Computed properties of LiHgSn (P63/mmc)

This crystal was modelled from LiAuSn (P63/mmc) by replacing Au by Hg.

Method
The geometry is from PBE (GPAW, 550 eV cutoff) under symmetry constraints. Values from the machine-learned potential MACE-MPA-0 follow a separate relaxation.

Computing times, on virtual CPUs of a shared server
Method | k-points | One run
PBE (GPAW) | 9×9×6 | 2.8 min on 2 CPUs
r2SCAN (VASP) | 9×9×6 | not given
MACE-MPA-0 | n/a | under 1 s on 1 CPU
One run is the wall time to compute the 6-atom cell from scratch, at fixed geometry with those k-points, plus any analysis of its bands, orbitals and charges, which differs between methods.

The density of states is a broadened average over interpolated bands, and can be 20% or more from the value at the Fermi level itself.

Structure
The crystal is hexagonal (P63/mmc). Its primitive cell in JSON:
{"lattice_angstrom": [[4.9592, 0.0, 0.0], [-2.4796, 4.2948, 0.0], [0.0, 0.0, 6.5735]], "species": ["Li", "Li", "Sn", "Sn", "Hg", "Hg"], "fractional": [[0.0, 0.0, 0.0], [0.0, 0.0, 0.5], [0.6667, 0.3333, 0.25], [0.3333, 0.6667, 0.75], [0.3333, 0.6667, 0.25], [0.6667, 0.3333, 0.75]]}

Stability
At 0 K, MACE-MPA-0 finds a vibration that is very soft or unstable.

Properties
Property | PBE | MACE-MPA-0
Formation energy (eV/atom) | −0.165 | −0.186
Volume per atom (Å³) | 23.33 | 22.77
Density of states at E_F (states/eV per atom) | 0.49 | n/a

It has no band gap in PBE.